Relaxed structures: Hf2V3Pt

In Hf2V3Pt, one Pt atom in 4 was replaced by Zn or Pd. All runs used one cell of 24 atoms, in which the atoms and the lattice relaxed.

Hf2V3Pt (R-3m), relaxed in r2SCAN+rVV10:
{"group": "R-3m", "cell": {"a": 5.066, "c": 13.053}, "sites": [["Hf", "6c", 0, 0, 0.3749], ["Pt", "3a", 0, 0, 0], ["V", "9d", 0, 0.5, 0.5]]}

Hf2V3Pt (R-3m), relaxed in HSE06:
{"group": "R-3m", "cell": {"a": 5.073, "c": 13.064}, "sites": [["Hf", "6c", 0, 0, 0.3751], ["Pt", "3a", 0, 0, 0], ["V", "9d", 0, 0.5, 0.5]]}

Hf2V3Pt (R-3m), relaxed in HSEsol:
{"group": "R-3m", "cell": {"a": 5.025, "c": 12.995}, "sites": [["Hf", "6c", 0, 0, 0.3749], ["Pt", "3a", 0, 0, 0], ["V", "9d", 0, 0.5, 0.5]]}

Zn substituting for Pt in Hf2V3Pt (R-3m), 1 in 4, relaxed in r2SCAN:
{"group": "R-3m", "cell": {"a": 10.155, "c": 13.09}, "sites": [["Hf", "6c", 0, 0, 0.3767], ["Hf", "18h", 0.0019, 0.5009, 0.3742], ["Pt", "9e", 0, 0.5, 0], ["V", "18g", 0, 0.2517, 0.5], ["V", "18h", 0.0824, 0.1649, 0.1659], ["Zn", "3a", 0, 0, 0]]}

Zn substituting for Pt in Hf2V3Pt (R-3m), 1 in 4, relaxed in PBEsol:
{"group": "R-3m", "cell": {"a": 10.055, "c": 13.053}, "sites": [["Hf", "6c", 0, 0, 0.3765], ["Hf", "18h", 0.0021, 0.5011, 0.3741], ["Pt", "9e", 0, 0.5, 0], ["V", "18g", 0, 0.2517, 0.5], ["V", "18h", 0.0825, 0.1649, 0.1659], ["Zn", "3a", 0, 0, 0]]}

Zn substituting for Pt in Hf2V3Pt (R-3m), 1 in 4, relaxed in r2SCAN+rVV10:
{"group": "R-3m", "cell": {"a": 10.121, "c": 13.055}, "sites": [["Hf", "6c", 0, 0, 0.3766], ["Hf", "18h", 0.0018, 0.5009, 0.3741], ["Pt", "9e", 0, 0.5, 0], ["V", "18g", 0, 0.2518, 0.5], ["V", "18h", 0.0824, 0.1648, 0.1658], ["Zn", "3a", 0, 0, 0]]}

Zn substituting for Pt in Hf2V3Pt (R-3m), 1 in 4, relaxed in HSE06:
{"group": "R-3m", "cell": {"a": 10.146, "c": 13.064}, "sites": [["Hf", "6c", 0, 0, 0.3774], ["Hf", "18h", 0.0018, 0.5009, 0.374], ["Pt", "9e", 0, 0.5, 0], ["V", "18g", 0, 0.2523, 0.5], ["V", "18h", 0.0822, 0.1645, 0.1658], ["Zn", "3a", 0, 0, 0]]}

Zn substituting for Pt in Hf2V3Pt (R-3m), 1 in 4, relaxed in HSEsol:
{"group": "R-3m", "cell": {"a": 10.048, "c": 12.992}, "sites": [["Hf", "6c", 0, 0, 0.3774], ["Hf", "18h", 0.0018, 0.5009, 0.3737], ["Pt", "9e", 0, 0.5, 0], ["V", "18g", 0, 0.2524, 0.5], ["V", "18h", 0.0822, 0.1644, 0.1658], ["Zn", "3a", 0, 0, 0]]}

Pd substituting for Pt in Hf2V3Pt (R-3m), 1 in 4, relaxed in r2SCAN:
{"group": "R-3m", "cell": {"a": 10.16, "c": 13.103}, "sites": [["Hf", "6c", 0, 0, 0.3754], ["Hf", "18h", 0.001, 0.5005, 0.3748], ["Pd", "3a", 0, 0, 0], ["Pt", "9e", 0, 0.5, 0], ["V", "18g", 0, 0.2507, 0.5], ["V", "18h", 0.0831, 0.1662, 0.1667]]}

Pd substituting for Pt in Hf2V3Pt (R-3m), 1 in 4, relaxed in PBEsol:
{"group": "R-3m", "cell": {"a": 10.059, "c": 13.071}, "sites": [["Hf", "6c", 0, 0, 0.3752], ["Hf", "18h", 0.001, 0.5005, 0.3746], ["Pd", "3a", 0, 0, 0], ["Pt", "9e", 0, 0.5, 0], ["V", "18g", 0, 0.2507, 0.5], ["V", "18h", 0.0831, 0.1662, 0.1666]]}

Pd substituting for Pt in Hf2V3Pt (R-3m), 1 in 4, relaxed in r2SCAN+rVV10:
{"group": "R-3m", "cell": {"a": 10.127, "c": 13.068}, "sites": [["Hf", "6c", 0, 0, 0.3754], ["Hf", "18h", 0.001, 0.5005, 0.3748], ["Pd", "3a", 0, 0, 0], ["Pt", "9e", 0, 0.5, 0], ["V", "18g", 0, 0.2507, 0.5], ["V", "18h", 0.0831, 0.1661, 0.1667]]}

Pd substituting for Pt in Hf2V3Pt (R-3m), 1 in 4, relaxed in HSE06:
{"group": "R-3m", "cell": {"a": 10.137, "c": 13.092}, "sites": [["Hf", "6c", 0, 0, 0.3756], ["Hf", "18h", 0.0009, 0.5004, 0.375], ["Pd", "3a", 0, 0, 0], ["Pt", "9e", 0, 0.5, 0], ["V", "18g", 0, 0.2508, 0.5], ["V", "18h", 0.083, 0.166, 0.1669]]}

Pd substituting for Pt in Hf2V3Pt (R-3m), 1 in 4, relaxed in HSEsol:
{"group": "R-3m", "cell": {"a": 10.041, "c": 13.019}, "sites": [["Hf", "6c", 0, 0, 0.3754], ["Hf", "18h", 0.0009, 0.5004, 0.3747], ["Pd", "3a", 0, 0, 0], ["Pt", "9e", 0, 0.5, 0], ["V", "18g", 0, 0.2508, 0.5], ["V", "18h", 0.083, 0.166, 0.1668]]}
